Relaxed structures: Nb4AsP3

A uniaxial stress strained Nb4AsP3 along [010]. Positive strain is tensile. Indices refer to the conventional cell of the ordered crystal (C2). On the tetragonal axes of the simpler crystal in which P and As aren't told apart, [010] is of the type <001>. The atoms and the rest of the lattice relaxed, so that the only stress is the imposed one.

Nb4AsP3 (C2), -1% uniaxial strain along [010], relaxed in PBE (VASP):
{"group": "C2", "cell": {"a": 4.789, "b": 11.382, "c": 4.789, "beta": 90.49}, "sites": [["As", "2b", 0, 0.9164, 0.5], ["Nb", "2a", 0, 0.0019, 0], ["Nb", "2b", 0, 0.5017, 0.5], ["Nb", "4c", 0.2442, 0.2474, 0.7556], ["P", "2a", 0, 0.4188, 0], ["P", "4c", 0.248, 0.6679, 0.7479]]}

Nb4AsP3 (C2), -2% uniaxial strain along [010], relaxed in PBE (VASP):
{"group": "C2", "cell": {"a": 4.801, "b": 11.267, "c": 4.801, "beta": 90.54}, "sites": [["As", "2b", 0, 0.9168, 0.5], ["Nb", "2a", 0, 0.0015, 0], ["Nb", "2b", 0, 0.5013, 0.5], ["Nb", "4c", 0.2441, 0.2472, 0.7557], ["P", "2a", 0, 0.419, 0], ["P", "4c", 0.2479, 0.6683, 0.7479]]}

Nb4AsP3 (C2), -3% uniaxial strain along [010], relaxed in PBE (VASP):
{"group": "C2", "cell": {"a": 4.814, "b": 11.152, "c": 4.814, "beta": 90.58}, "sites": [["As", "2b", 0, 0.9172, 0.5], ["Nb", "2a", 0, 0.0011, 0], ["Nb", "2b", 0, 0.5009, 0.5], ["Nb", "4c", 0.2441, 0.2469, 0.7556], ["P", "2a", 0, 0.4193, 0], ["P", "4c", 0.2478, 0.6686, 0.7478]]}

Nb4AsP3 (C2), -3% uniaxial strain along [010], other dimensions held, relaxed in PBE (VASP):
{"group": "C2", "cell": {"a": 4.776, "b": 11.152, "c": 4.776, "beta": 90.45}, "sites": [["As", "2b", 0, 0.917, 0.5], ["Nb", "2a", 0, 0.0013, 0], ["Nb", "2b", 0, 0.5011, 0.5], ["Nb", "4c", 0.2442, 0.247, 0.7556], ["P", "2a", 0, 0.4192, 0], ["P", "4c", 0.2477, 0.6685, 0.7478]]}
